Relaxed structures: In3AlAs4

The Al and In atoms of In3AlAs4 were arranged in different patterns on the sites that they share. All patterns used one cell of 16 atoms with 8 of these sites, and the atoms and the lattice relaxed.

In3AlAs4 (P1), relaxed in r2SCAN (VASP):
16
Lattice="-4.4028 2.1141 -6.5114 -7.8737 -2.1142 -0.0575 -3.471 4.2287 6.4542" pbc="T T T"
As -6.368 2.114 -4.674
As -10.542 2.115 -4.235
In -10.294 0.001 -2.732
Al -6.694 2.114 -2.213
As -7.905 0 -1.572
As -7.905 4.228 -1.572
As -12.37 4.229 -1.105
As -4.496 2.115 -1.048
In -12.119 2.115 0.435
In -4.246 0.001 0.492
In -8.449 -0.001 1.038
In -8.45 4.228 1.038
As -9.839 2.114 1.78
As -6.14 4.229 2.277
In -5.891 2.115 3.78
Al -10.165 2.114 4.241

In3AlAs4 (P1), relaxed in PBEsol (VASP):
16
Lattice="-4.3899 2.1102 -6.4953 -7.8513 -2.1102 -0.0568 -3.4616 4.2209 6.4387" pbc="T T T"
As -6.351 2.109 -4.668
As -10.511 2.111 -4.223
In -10.261 0.001 -2.724
Al -6.678 2.11 -2.208
As -7.884 0 -1.562
As -7.884 4.22 -1.562
As -12.329 4.222 -1.102
As -4.478 2.111 -1.045
In -12.086 2.112 0.431
In -4.235 0.001 0.488
In -8.427 -0.001 1.038
In -8.427 4.219 1.038
As -9.813 2.109 1.77
As -6.121 4.222 2.272
In -5.871 2.112 3.771
Al -10.139 2.11 4.231

In3AlAs4 (P1), relaxed in LDA (SIESTA):
16
Lattice="-4.371 2.1012 -6.4672 -7.8172 -2.1014 -0.0569 -3.4463 4.2032 6.4106" pbc="T T T"
As -6.318 2.101 -4.647
As -10.465 2.102 -4.206
In -10.222 0 -2.712
Al -6.651 2.101 -2.196
As -7.854 -0.001 -1.559
As -7.854 4.202 -1.559
As -12.278 4.204 -1.093
As -4.46 2.102 -1.037
In -12.027 2.102 0.432
In -4.209 0.001 0.488
In -8.389 0 1.028
In -8.389 4.203 1.028
As -9.764 2.101 1.764
As -6.094 4.204 2.261
In -5.851 2.102 3.756
Al -10.097 2.101 4.214

In3AlAs4 (Cm), P1 order with 46% unlike pairs, relaxed in r2SCAN (VASP):
{"group": "Cm", "cell": {"a": 13.917, "b": 8.457, "c": 10.101, "beta": 133.51}, "sites": [["Al", "2a", 0.3374, 0, 0.6655], ["Al", "2a", 0.415, 0, 0.3346], ["As", "2a", 0.0112, 0.5, 0.6536], ["As", "2a", 0.0176, 0, 0.665], ["As", "2a", 0.0922, 0.5, 0.3323], ["As", "2a", 0.1182, 0, 0.3488], ["As", "4b", 0.279, 0.2413, 0.1737], ["As", "4b", 0.3556, 0.2374, 0.8265], ["In", "2a", 0.3289, 0.5, 0.6637], ["In", "2a", 0.4228, 0.5, 0.3357], ["In", "4b", 0.0863, 0.2521, 0.1689], ["In", "4b", 0.1675, 0.2491, 0.8313]]}

In3AlAs4 (Cm), P1 order with 46% unlike pairs, relaxed in PBEsol (VASP):
{"group": "Cm", "cell": {"a": 13.882, "b": 8.438, "c": 10.079, "beta": 133.51}, "sites": [["Al", "2a", 0.0853, 0.5, 0.6654], ["Al", "2a", 0.1624, 0.5, 0.3341], ["As", "2a", 0.382, 0.5, 0.6518], ["As", "2a", 0.4076, 0, 0.668], ["As", "2a", 0.4826, 0.5, 0.3351], ["As", "2a", 0.488, 0, 0.3454], ["As", "4b", 0.1444, 0.2621, 0.1731], ["As", "4b", 0.2213, 0.258, 0.8267], ["In", "2a", 0.0771, 0, 0.6643], ["In", "2a", 0.1713, 0, 0.3364], ["In", "4b", 0.3324, 0.251, 0.1687], ["In", "4b", 0.4137, 0.2479, 0.8312]]}

In3AlAs4 (Cm), P1 order with 46% unlike pairs, relaxed in LDA (SIESTA):
{"group": "Cm", "cell": {"a": 13.821, "b": 8.401, "c": 10.035, "beta": 133.51}, "sites": [["Al", "2a", 0.3375, 0, 0.6659], ["Al", "2a", 0.4152, 0, 0.3348], ["As", "2a", 0.0119, 0.5, 0.6545], ["As", "2a", 0.0179, 0, 0.6651], ["As", "2a", 0.0928, 0.5, 0.3321], ["As", "2a", 0.1177, 0, 0.348], ["As", "4b", 0.2786, 0.2417, 0.1734], ["As", "4b", 0.3554, 0.2381, 0.8267], ["In", "2a", 0.3291, 0.5, 0.6638], ["In", "2a", 0.4224, 0.5, 0.3352], ["In", "4b", 0.0861, 0.252, 0.1685], ["In", "4b", 0.1677, 0.2496, 0.8317]]}

In3AlAs4 (Pm), P1 order with 42% unlike pairs, relaxed in r2SCAN (VASP):
{"group": "Pm", "cell": {"a": 6.957, "b": 4.228, "c": 7.331, "beta": 90.04}, "sites": [["Al", "1a", 0.0018, 0, 0.3333], ["As", "1a", 0.357, 0, 0.3312], ["As", "1a", 0.8824, 0, 0.6505], ["As", "1b", 0.3814, 0.5, 0.8352], ["As", "1b", 0.8872, 0.5, 0.1823], ["In", "1a", 0.5028, 0, 0.6611], ["In", "1b", 0.0023, 0.5, 0.8342], ["In", "1b", 0.5051, 0.5, 0.1721]]}

In3AlAs4 (Pm), P1 order with 42% unlike pairs, relaxed in PBEsol (VASP):
{"group": "Pm", "cell": {"a": 6.938, "b": 4.22, "c": 7.312, "beta": 90.05}, "sites": [["Al", "1b", 0.0015, 0.5, 0.3331], ["As", "1a", 0.3812, 0, 0.8352], ["As", "1a", 0.8871, 0, 0.1818], ["As", "1b", 0.358, 0.5, 0.331], ["As", "1b", 0.882, 0.5, 0.6514], ["In", "1a", 0.0021, 0, 0.8343], ["In", "1a", 0.5054, 0, 0.172], ["In", "1b", 0.5026, 0.5, 0.6612]]}

In3AlAs4 (Pm), P1 order with 42% unlike pairs, relaxed in LDA (SIESTA):
{"group": "Pm", "cell": {"a": 6.907, "b": 4.202, "c": 7.28, "beta": 90.04}, "sites": [["Al", "1a", 0.0017, 0, 0.3327], ["As", "1a", 0.3583, 0, 0.3311], ["As", "1a", 0.8822, 0, 0.6513], ["As", "1b", 0.3808, 0.5, 0.8352], ["As", "1b", 0.887, 0.5, 0.1818], ["In", "1a", 0.5028, 0, 0.6614], ["In", "1b", 0.0015, 0.5, 0.8346], ["In", "1b", 0.5056, 0.5, 0.1719]]}
